SnGeSi8C10 (C222)

SnGeSi8C10 was built from SnSi4C5 (I-4m2; itself made from SiC by substitution) by replacing 50% of the Sn by Ge in an ordered pattern.

The geometry is from PBE (VASP, 520 eV cutoff) under symmetry constraints. Single-point runs followed with the hybrid HSE06@PBE (GPAW). Values from the machine-learned potential PET-OMat-S follow a separate relaxation.

Computing times, on virtual CPUs of a shared server
Method | k-points | One run
PBE (VASP) | 5×5×5 | not given
GLLB-SC (GPAW) | 5×5×5 | 3.6 min on 2 CPUs
HSE06@PBE (GPAW) | 3×3×3 | 4.7 min on 4 CPUs
PET-OMat-S | n/a | under 1 s on 1 CPU
One run is the wall time to compute the 20-atom cell from scratch, at fixed geometry with those k-points, plus any analysis of its bands, orbitals and charges, which differs between methods.

The formation energy's elemental references include diamond-cubic C.

{"space_group": "C222 (No. 21)", "abc_angstrom": [4.47, 22.363, 4.47], "angles": [90, 90, 90], "sites": [["C", "8l", 0.2361, 0.0581, 0.2361], ["C", "8l", 0.2525, 0.1534, 0.7471], ["C", "4k", 0.25, 0.25, 0.249], ["Si", "4g", 0, 0.2014, 0], ["Si", "4h", 0, 0.2979, 0.5], ["Si", "4g", 0, 0.3949, 0], ["Si", "4h", 0, 0.1051, 0.5], ["Ge", "2a", 0, 0, 0], ["Sn", "2c", 0, 0.5, 0.5]]}

Property | PBE | HSE06@PBE | PET-OMat-S
Band gap (eV) | 1.32 | 2.17 | n/a
Formation energy (eV/atom) | −0.058 | n/a | −0.058
Volume per atom (Å³) | 11.17 | n/a | 11.15
Bulk modulus (GPa) | n/a | n/a | 191

In PBE the gap is direct in this ordered cell; the valence edge is mainly C p; the conduction edge is mainly C s and Si p.

At 0 K, PET-OMat-S finds no imaginary vibration in a supercell of 80 atoms. Its PBE energy of mixing from SnSi4C5 and GeSi4C5 in the I-4m2 structure is +4 meV/atom.